Relaxed structures: Cd6SSe5

In Cd6SSe5, one Cd atom in 12 (site 1 of 4) was replaced by Cu, In or Sb. All runs used one cell of 24 atoms, in which the atoms and the lattice relaxed.

Cu substituting for Cd (site 1 of 4) in Cd6SSe5 (R3), 1 in 12, spin-polarized, relaxed in r2SCAN:
24
Lattice="-7.3996 -0.0179 -0.0079 3.6842 -6.3697 0.0323 0.0252 4.1905 13.9337" pbc="T T T"
Cd -3.669 -6.366 0.057
Se -0.036 -4.257 2.591
Se -3.703 -2.184 2.63
S 0.025 -0.006 2.592
Cd -2.389 -0.013 3.389
Cd 1.185 -2.088 3.493
Cd -2.497 -4.351 3.564
Se -2.444 -0.014 6.043
Se -2.462 -4.294 6.21
Se 1.223 -2.142 6.157
Cd -3.689 -2.103 7.045
Cd -0.038 -0.023 7.11
Cd -3.659 2.074 7.092
S -3.603 1.947 9.637
Se -3.623 -1.996 9.692
Se -0.179 -0.021 9.739
Cd 1.207 -2.225 10.421
Cu -2.54 0.069 10.421
Cd -6.072 2.093 10.367
Se -2.457 -0.117 12.847
Se -6.125 2.036 13.031
Se 1.273 -2.237 13.085
Cd -0.033 -0.082 13.864
Cd -3.651 1.975 13.919

Cu substituting for Cd (site 1 of 4) in Cd6SSe5 (R3), 1 in 12, spin-polarized, relaxed in PBEsol:
24
Lattice="-7.3173 -0.0096 -0.0132 3.6504 -6.3166 0.0264 0.0304 4.1713 13.8422" pbc="T T T"
Cd -3.616 -6.29 0.048
Se -0.023 -4.215 2.564
Se -3.653 -2.154 2.611
S 0.031 -0.001 2.569
Cd -2.356 -0.002 3.371
Cd -2.46 -4.307 3.533
Cd 1.175 -2.062 3.469
Se -2.416 -0.006 6.001
Se 1.21 -2.122 6.108
Se -2.425 -4.253 6.156
Cd -3.644 -2.086 6.991
Cd -0.034 -0.024 7.068
Cd -3.619 2.061 7.057
Se -3.563 -1.961 9.609
S -3.555 1.934 9.575
Se -0.179 -0.021 9.673
Cd 1.206 -2.202 10.344
Cu -2.504 0.083 10.341
Cd -6.006 2.091 10.291
Se -2.424 -0.076 12.743
Se -6.05 2.055 12.934
Se 1.272 -2.187 12.987
Cd -0.029 -0.054 13.77
Cd -3.599 1.987 13.832

In substituting for Cd (site 1 of 4) in Cd6SSe5 (R3), 1 in 12, relaxed in r2SCAN:
24
Lattice="-7.508 0.0012 0.0002 3.755 -6.504 0.0017 -0.001 4.3317 14.1001" pbc="T T T"
Cd -3.764 -2.145 0.068
Cd -0.011 -0.017 0.094
Se 0.001 -4.338 2.643
Se -3.754 -2.167 2.709
S -0.004 -0.003 2.654
Cd -2.528 -4.412 3.485
Cd 1.198 -2.111 3.493
Cd -2.427 0.016 3.498
Se -2.492 -4.353 6.162
Se 1.229 -2.17 6.168
Se -2.496 0.021 6.176
Cd -3.755 -2.171 6.966
Cd 0.001 0.001 7.051
Cd -3.76 2.172 7.081
Se -3.76 -2.19 9.669
Se 0.021 -0.005 9.735
S -3.762 2.177 9.687
Cd 1.229 -2.247 10.569
In -2.551 0.051 10.551
Cd -6.179 2.183 10.573
Se 1.264 -2.188 13.227
Se -2.523 -0.003 13.248
Se -6.248 2.186 13.229
Cd 0.022 -0.004 14.089

In substituting for Cd (site 1 of 4) in Cd6SSe5 (R3), 1 in 12, relaxed in PBEsol:
24
Lattice="-7.4418 0.0005 0.0005 3.7214 -6.4457 0.0008 -0.0012 4.2947 13.9798" pbc="T T T"
Cd -3.732 -2.125 0.071
Cd -0.011 -0.016 0.093
Se -0.001 -4.298 2.618
S -0.003 -0.002 2.629
Se -3.722 -2.149 2.689
Cd -2.506 -4.375 3.457
Cd 1.184 -2.09 3.463
Cd -2.404 0.017 3.462
Se -2.47 -4.315 6.109
Se 1.217 -2.15 6.114
Se -2.474 0.022 6.116
Cd -3.722 -2.149 6.904
Cd -0.002 0.001 6.993
Cd -3.725 2.151 7.023
Se -3.73 -2.172 9.582
S -3.728 2.159 9.603
Se 0.025 -0.003 9.653
Cd 1.217 -2.229 10.48
In -2.528 0.049 10.462
Cd -6.122 2.165 10.483
Se 1.252 -2.167 13.114
Se -2.503 0 13.14
Se -6.193 2.169 13.116
Cd 0.021 -0.001 13.965

Sb substituting for Cd (site 1 of 4) in Cd6SSe5 (R3), 1 in 12, spin-polarized, relaxed in r2SCAN:
24
Lattice="-7.4686 0.003 -0.0394 3.7366 -6.5249 0.0536 0.0719 4.2759 14.0929" pbc="T T T"
Cd -3.661 -2.188 0.069
Cd 0.038 -0.065 0.099
Se 0.088 -4.374 2.671
Se -3.658 -2.185 2.708
S 0.051 -0.034 2.65
Cd -2.458 -4.454 3.468
Cd 1.252 -2.124 3.513
Cd -2.354 0.002 3.533
Se -2.467 -4.417 6.134
Se 1.266 -2.127 6.169
Se -2.422 0.013 6.189
Cd -3.675 -2.2 6.919
Cd 0.032 -4.313 6.998
Cd 0.046 0 7.22
S -3.755 2.398 9.494
Se -3.706 -2.438 9.597
Se -0.107 -0.024 9.851
Cd 1.282 -2.153 10.538
Cd -6.038 1.985 10.533
Sb -3.172 0.023 10.689
Se 1.405 -2.321 13.217
Se -6.059 2.101 13.203
Se -2.332 -0.133 13.359
Cd 0.238 -0.119 14.097

Sb substituting for Cd (site 1 of 4) in Cd6SSe5 (R3), 1 in 12, spin-polarized, relaxed in PBEsol:
24
Lattice="-7.3755 -0.0051 -0.0357 3.6829 -6.4883 0.0452 0.0695 4.2681 13.9484" pbc="T T T"
Cd -3.635 -2.175 0.066
Cd 0.024 -0.048 0.09
Se 0.072 -4.34 2.638
S 0.049 -0.02 2.617
Se -3.614 -2.174 2.682
Cd -2.444 -4.433 3.443
Cd 1.224 -2.101 3.468
Cd -2.334 0.007 3.49
Se -2.46 -4.399 6.083
Se 1.227 -2.105 6.104
Se -2.417 0.013 6.127
Cd 0.02 -4.281 6.932
Cd -3.647 -2.191 6.858
Cd 0.022 0.002 7.153
S -3.652 2.423 9.41
Se -3.619 -2.483 9.502
Se -0.137 -0.02 9.774
Cd 1.316 -2.104 10.433
Cd -5.896 1.917 10.432
Sb -3.086 0.012 10.51
Se 1.354 -2.283 13.081
Se -6.01 2.103 13.068
Se -2.339 -0.108 13.176
Cd 0.209 -0.092 13.946
